Relaxed structures: Ta3TiC4

The amount of S in Ta3TiC4 was varied, by putting it in place of one C atom (next to 5 Ta and 1 Ti) in cells of 32, 16 and 8 atoms. In each cell the atoms and the lattice relaxed.

Ta3TiC4 (C2/m), relaxed in PBEsol (VASP):
{"group": "C2/m", "cell": {"a": 10.34, "b": 3.121, "c": 5.401, "beta": 100.06}, "sites": [["C", "4i", 0.1233, 0.5, 0.3766], ["C", "4i", 0.1243, 0, 0.8721], ["Ta", "2b", 0, 0.5, 0], ["Ta", "4i", 0.2485, 0.5, 0.7469], ["Ti", "2c", 0, 0, 0.5]]}

S substituting for C (next to 5 Ta and 1 Ti) in Ta3TiC4 (C2/m), 6.25% S, relaxed in PBEsol (VASP):
32
Lattice="4.2661 -1.5719 5.3567 5.2218 4.7321 -0.0013 -6.171 1.5758 5.3648" pbc="T T T"
Ta 2.39 3.147 1.335
C 0.914 1.584 1.966
Ti 4.75 4.731 2.649
Ti 4.729 1.573 2.692
Ti -0.391 3.185 2.842
C 3.344 0.004 3.337
C -1.889 1.579 3.346
C 3.338 3.149 3.34
Ta 1.816 1.554 3.855
Ta 7.115 3.175 4.016
Ta 1.886 4.73 4.035
C 0.498 0.05 4.661
C -4.719 1.537 4.653
C 5.68 1.583 4.669
C 0.485 3.145 4.728
Ta 4.4 -0.136 5.304
Ta 4.379 3.284 5.277
Ta -0.952 1.585 5.375
Ta -0.968 4.727 5.368
C -2.367 3.154 6.041
C 8.061 3.17 6.035
C 2.856 4.724 6.049
S 2.857 1.579 6.07
Ta -3.768 1.59 6.706
Ta 1.315 -0.134 6.795
Ta 1.296 3.301 6.769
C -0.01 1.579 7.378
C 5.16 3.112 7.392
C -0.056 4.774 7.4
Ti 3.775 4.721 8.026
C 2.376 3.161 8.705
Ta 0.943 1.589 9.349

S substituting for C (next to 5 Ta and 1 Ti) in Ta3TiC4 (C2/m), 12.5% S, relaxed in PBEsol (VASP):
16
Lattice="-5.2606 -1.5912 0.0102 0.9674 3.1809 -5.4076 0.9676 -3.1844 -5.4096" pbc="T T T"
C 0.502 -0.007 -10.132
Ta -1.031 -1.447 -9.371
Ti 1.451 0.017 -8.122
C 0.035 -1.597 -7.435
C 0.033 1.591 -7.435
Ta -1.488 -0.005 -6.931
C -2.857 -1.59 -6.083
C -2.753 1.581 -6.079
Ta -4.193 -3.315 -5.449
Ta -4.166 0.128 -5.447
S -0.473 0.004 -4.703
Ta -2.021 -1.733 -3.984
C -3.499 -3.175 -3.387
C -3.341 -0.001 -3.375
Ti -4.704 -1.605 -2.559
Ta -2.393 -0.013 -1.361

S substituting for C (next to 5 Ta and 1 Ti) in Ta3TiC4 (C2/m), 25% S, relaxed in PBEsol (VASP):
8
Lattice="0 -3.1947 0 -5.3941 1.5973 0.0534 1.0362 0 -5.541" pbc="T T T"
S -0.451 0 -4.813
Ta -2.17 -1.597 -3.961
C -3.527 0 -3.449
Ti -4.813 -1.597 -2.58
C -0.945 -1.597 -2.057
Ta -2.491 0 -1.535
C -3.817 -1.597 -0.652
Ta -5.13 0 -0.079

S substituting for C (next to 5 Ta and 1 Ti) in Ta3TiC4 (C2/m), 25% S, relaxed in r2SCAN (VASP):
8
Lattice="0 -3.223 0 -5.4356 1.6115 0.0441 1.0343 0 -5.575" pbc="T T T"
S -0.473 0 -4.859
Ta -2.195 -1.611 -3.974
C -3.551 0 -3.489
Ti -4.864 -1.611 -2.606
C -0.954 -1.611 -2.061
Ta -2.513 0 -1.571
C -3.86 -1.611 -0.66
Ta -5.148 0 -0.073
